Computed properties of Hf3Ru3BiAs2 (P3)

The starting structure is that of HfRuAs (P-62m), with 1/3 of the As replaced by Bi in one ordered arrangement.

VASP relaxed the cell in PBEsol, with PBE PAW potentials (As, Ru_pv, Hf_pv, Bi_d), a 450 eV cutoff, Gaussian smearing of 0.1 eV. A copy was also relaxed with the machine-learned potential MACE-MPA-0.

Computing times, on virtual CPUs of a shared server
Method | k-points | One run
PBEsol (VASP) | 5×5×8 | 4.6 min on 1 CPU
LAK (VASP) | 5×5×8 | 7.8 min on 2 CPUs
MACE-MPA-0 | n/a | under 1 s on 1 CPU
One run is the wall time to compute the 9-atom cell from scratch, at fixed geometry with those k-points, plus any analysis of its bands, orbitals and charges, which differs between methods.

The density of states is a broadened average over interpolated bands, and can be 20% or more from the value at the Fermi level itself.

data_Hf3Ru3BiAs2
_symmetry_space_group_name_H-M 'P3'
_symmetry_Int_Tables_number 143
_cell_length_a 6.715
_cell_length_b 6.715
_cell_length_c 3.926
_cell_angle_alpha 90
_cell_angle_beta 90
_cell_angle_gamma 120
loop_
_atom_site_label
_atom_site_fract_x
_atom_site_fract_y
_atom_site_fract_z
As1 0.3333 0.6667 0.0172
As2 0.6667 0.3333 0.4795
Ru1 0.4394 0.0814 0.9792
Hf1 0.2776 0.3636 0.5157
Bi1 0 0 0.0188

Method | Formation energy (eV/atom) | Volume per atom (Å³) | Bulk modulus (GPa) | Density of states at E_F (states/eV per atom)
PBEsol | −0.560 | 17.03 | n/a | 0.48
MACE-MPA-0 | −0.540 | 17.59 | 173 | n/a

It has no band gap in PBEsol, and the states at the Fermi level are mainly Ru d and Hf d.

At 0 K, MACE-MPA-0 finds no imaginary vibration in a supercell of 72 atoms.